Relaxed structures: In4N3P

One point defect at a time was put into In4N3P: N vacancy (site 3 of 3); In vacancy (site 2 of 4). The perfect cell has 32 atoms. Its lattice was held, and the atoms relaxed.

In4N3P (P3m1), relaxed in r2SCAN:
{"group": "P3m1", "cell": {"a": 3.678, "c": 12.152}, "sites": [["In", "1b", "1/3", "2/3", 0.029], ["In", "1b", "1/3", "2/3", 0.4879], ["In", "1c", "2/3", "1/3", 0.259], ["In", "1c", "2/3", "1/3", 0.7177], ["N", "1b", "1/3", "2/3", 0.3094], ["N", "1c", "2/3", "1/3", 0.08], ["N", "1c", "2/3", "1/3", 0.5398], ["P", "1b", "1/3", "2/3", 0.8173]]}

In4N3P (P3m1), relaxed in r2SCAN+SOC:
{"group": "P3m1", "cell": {"a": 3.677, "c": 12.15}, "sites": [["In", "1a", 0, 0, 0.2822], ["In", "1a", 0, 0, 0.741], ["In", "1c", "2/3", "1/3", 0.5121], ["In", "1c", "2/3", "1/3", 0.9711], ["N", "1a", 0, 0, 0.4601], ["N", "1a", 0, 0, 0.9201], ["N", "1c", "2/3", "1/3", 0.6906], ["P", "1c", "2/3", "1/3", 0.1827]]}

A neutral N vacancy (site 3 of 3) in In4N3P (P3m1), 32-atom cell, relaxed in r2SCAN:
{"group": "P3m1", "cell": {"a": 7.355, "c": 12.152}, "sites": [["In", "1a", 0, 0, 0.5283], ["In", "1a", 0, 0, 0.9709], ["In", "1c", "2/3", "1/3", 0.2806], ["In", "1c", "2/3", "1/3", 0.7409], ["In", "3d", 0.1653, 0.3305, 0.2841], ["In", "3d", 0.167, 0.334, 0.7381], ["In", "3d", 0.5003, 0.0005, 0.5114], ["In", "3d", 0.5003, 0.0006, 0.9701], ["N", "1c", "2/3", "1/3", 0.4587], ["N", "1c", "2/3", "1/3", 0.9202], ["N", "3d", 0.165, 0.3301, 0.4618], ["N", "3d", 0.1663, 0.3326, 0.9176], ["N", "3d", 0.5004, 0.0007, 0.6902], ["P", "1a", 0, 0, 0.1816], ["P", "3d", 0.0026, 0.5013, 0.1828]]}

A neutral N vacancy (site 3 of 3) in In4N3P (P3m1), 32-atom cell, relaxed in PBEsol:
{"group": "P3m1", "cell": {"a": 7.319, "c": 12.148}, "sites": [["In", "1a", 0, 0, 0.5291], ["In", "1a", 0, 0, 0.9706], ["In", "1c", "2/3", "1/3", 0.2807], ["In", "1c", "2/3", "1/3", 0.7411], ["In", "3d", 0.1651, 0.3303, 0.285], ["In", "3d", 0.1663, 0.3325, 0.7379], ["In", "3d", 0.5002, 0.0004, 0.9699], ["In", "3d", 0.5004, 0.0008, 0.5117], ["N", "1c", "2/3", "1/3", 0.4581], ["N", "1c", "2/3", "1/3", 0.9203], ["N", "3d", 0.1649, 0.3299, 0.462], ["N", "3d", 0.1663, 0.3325, 0.9175], ["N", "3d", 0.5005, 0.0009, 0.6902], ["P", "1a", 0, 0, 0.1809], ["P", "3d", 0.0033, 0.5017, 0.1821]]}

A neutral N vacancy (site 3 of 3) in In4N3P (P3m1), 32-atom cell, relaxed in r2SCAN+SOC:
{"group": "P3m1", "cell": {"a": 7.353, "c": 12.15}, "sites": [["In", "1a", 0, 0, 0.5283], ["In", "1a", 0, 0, 0.9709], ["In", "1c", "2/3", "1/3", 0.2807], ["In", "1c", "2/3", "1/3", 0.741], ["In", "3d", 0.1653, 0.3305, 0.284], ["In", "3d", 0.167, 0.3341, 0.7381], ["In", "3d", 0.5003, 0.0005, 0.5114], ["In", "3d", 0.5003, 0.0006, 0.9702], ["N", "1c", "2/3", "1/3", 0.4587], ["N", "1c", "2/3", "1/3", 0.9202], ["N", "3d", 0.165, 0.33, 0.4617], ["N", "3d", 0.1663, 0.3326, 0.9176], ["N", "3d", 0.5004, 0.0007, 0.6902], ["P", "1a", 0, 0, 0.1816], ["P", "3d", 0.0026, 0.5013, 0.1828]]}

A neutral In vacancy (site 2 of 4) in In4N3P (P3m1), 32-atom cell, relaxed in r2SCAN (doubtful: the result may have an error that comes from the set-up or the analysis):
{"group": "P3m1", "cell": {"a": 7.355, "c": 12.152}, "sites": [["In", "1a", 0, 0, 0.5166], ["In", "1c", "2/3", "1/3", 0.284], ["In", "1c", "2/3", "1/3", 0.7412], ["In", "3d", 0.0005, 0.5003, 0.5135], ["In", "3d", 0.1575, 0.315, 0.2836], ["In", "3d", 0.166, 0.332, 0.7462], ["In", "3d", 0.5002, 0.0003, 0.9695], ["N", "1a", 0, 0, 0.6921], ["N", "1c", "2/3", "1/3", 0.4598], ["N", "1c", "2/3", "1/3", 0.9212], ["N", "3d", 0.1658, 0.3317, 0.4599], ["N", "3d", 0.1819, 0.3638, 0.9187], ["N", "3d", 0.5005, 0.001, 0.6896], ["P", "1a", 0, 0, 0.1587], ["P", "3d", 0.0038, 0.5019, 0.1841]]}

A neutral In vacancy (site 2 of 4) in In4N3P (P3m1), 32-atom cell, relaxed in PBEsol (doubtful: the result may have an error that comes from the set-up or the analysis):
{"group": "P3m1", "cell": {"a": 7.319, "c": 12.148}, "sites": [["In", "1a", 0, 0, 0.5173], ["In", "1c", "2/3", "1/3", 0.2839], ["In", "1c", "2/3", "1/3", 0.7414], ["In", "3d", 0.0001, 0.5, 0.9694], ["In", "3d", 0.0005, 0.5002, 0.5135], ["In", "3d", 0.1563, 0.3126, 0.284], ["In", "3d", 0.1661, 0.3322, 0.7468], ["N", "1a", 0, 0, 0.6925], ["N", "1c", "2/3", "1/3", 0.4593], ["N", "1c", "2/3", "1/3", 0.9213], ["N", "3d", 0.1657, 0.3314, 0.4598], ["N", "3d", 0.1803, 0.3607, 0.9194], ["N", "3d", 0.5004, 0.0007, 0.6896], ["P", "1a", 0, 0, 0.1556], ["P", "3d", 0.0053, 0.5027, 0.1833]]}

A neutral In vacancy (site 2 of 4) in In4N3P (P3m1), 32-atom cell, relaxed in r2SCAN+SOC (doubtful: the result may have an error that comes from the set-up or the analysis):
{"group": "P3m1", "cell": {"a": 7.353, "c": 12.15}, "sites": [["In", "1a", 0, 0, 0.5166], ["In", "1c", "2/3", "1/3", 0.284], ["In", "1c", "2/3", "1/3", 0.7412], ["In", "3d", 0.0005, 0.5003, 0.5135], ["In", "3d", 0.1575, 0.315, 0.2836], ["In", "3d", 0.166, 0.332, 0.7462], ["In", "3d", 0.5002, 0.0003, 0.9696], ["N", "1a", 0, 0, 0.6921], ["N", "1c", "2/3", "1/3", 0.4597], ["N", "1c", "2/3", "1/3", 0.9212], ["N", "3d", 0.1658, 0.3317, 0.4599], ["N", "3d", 0.182, 0.3639, 0.9187], ["N", "3d", 0.5005, 0.001, 0.6896], ["P", "1a", 0, 0, 0.1588], ["P", "3d", 0.0038, 0.5019, 0.1841]]}
